Relaxed structures: PdNi3

In PdNi3, every Ni atom was replaced by Mn, Fe, Co or Pt. Each began in the structure of PdNi3, and the atoms and the lattice relaxed within its symmetry.

PdCo3 (Fm-3m), spin-polarized, unstable to distortion according to a learned potential, relaxed in PBEsol (Quantum ESPRESSO):
{"group": "Fm-3m", "cell": {"a": 5.736}, "sites": [["Co", "4b", 0, 0, 0.5], ["Co", "8c", 0.25, 0.25, 0.25], ["Pd", "4a", 0, 0, 0]]}

PdPt3 (Fm-3m), unstable to distortion according to a learned potential, relaxed in PBEsol (Quantum ESPRESSO):
{"group": "Fm-3m", "cell": {"a": 6.215}, "sites": [["Pd", "4a", 0, 0, 0], ["Pt", "4b", 0, 0, 0.5], ["Pt", "8c", 0.25, 0.25, 0.25]]}
